Computed properties of YSc2Rh3Ni3In3 (Imm2)

This crystal was derived from ScRhNiIn (F-43m) by replacing 33.3% of the Sc by Y in an ordered pattern.

Structure relaxed by r2SCAN in a DFT program. Relaxed separately: the hybrid HSE06 and PBEsol.

Computing times, on virtual CPUs of a shared AMD EPYC server
Method | k-points | One run
r2SCAN | 10×10×10 | 5.5 min on 2 CPUs
PBEsol | 10×10×10 | 2.5 min on 2 CPUs
r2SCAN+rVV10 | 10×10×10 | 4.6 min on 6 CPUs
HSE06 | 10×10×10 | 3.4 min on 16 CPUs
One run is the wall time to compute the 12-atom cell from scratch, at fixed geometry with those k-points, plus any analysis of its bands, orbitals and charges, which differs between methods.

The properties listed below are for a state with no moment on Ni. HSE06 tends to make a metal's bands too wide and its moments too large, so a GGA is often nearer to measurement. The density of states is a broadened average over interpolated bands, and can be 20% or more from the value at the Fermi level itself. The k-mesh alone changes the proportions of a cell here by 3.7%, so axial ratios and single lattice constants are uncertain by about that much.

Property | r2SCAN | HSE06 | PBEsol
Formation energy (eV/atom) | −0.611 | −0.712 | −0.573
Volume per atom (Å³) | 16.43 | 16.42 | 16.10
Bulk modulus (GPa) | n/a | n/a | 141
Density of states within 0.4 eV of E_F (states/eV per atom) | 0.63 | 0.43 | 0.64
Shear modulus (GPa) | n/a | n/a | 29
Debye temperature from elasticity (K) | n/a | n/a | 246

It has no band gap in r2SCAN. It has none in HSE06 either.

At 0 K, r2SCAN finds no imaginary vibration at the zone centre. Its r2SCAN energy of mixing from ScRhNiIn and YRhNiIn in the F-43m structure is +4 meV/atom.

The crystal is orthorhombic (Imm2). Its primitive cell in extended XYZ format, in Å:
12
Lattice="0 3.2287 3.2287 6.3033 0 0 -3.1517 6.4575 -3.2288" pbc="T T T"
Y 0.006 0 0
Sc 3.149 3.245 -0.016
Sc -0.002 6.441 0.016
Ni 4.616 1.614 1.614
Ni 1.623 4.895 1.562
Ni -1.528 4.791 -1.562
Rh 1.684 1.614 1.614
Rh 4.681 4.89 1.568
Rh 1.53 4.796 -1.568
In 3.167 0 0
In -0.008 3.211 0.018
In 3.143 6.476 -0.018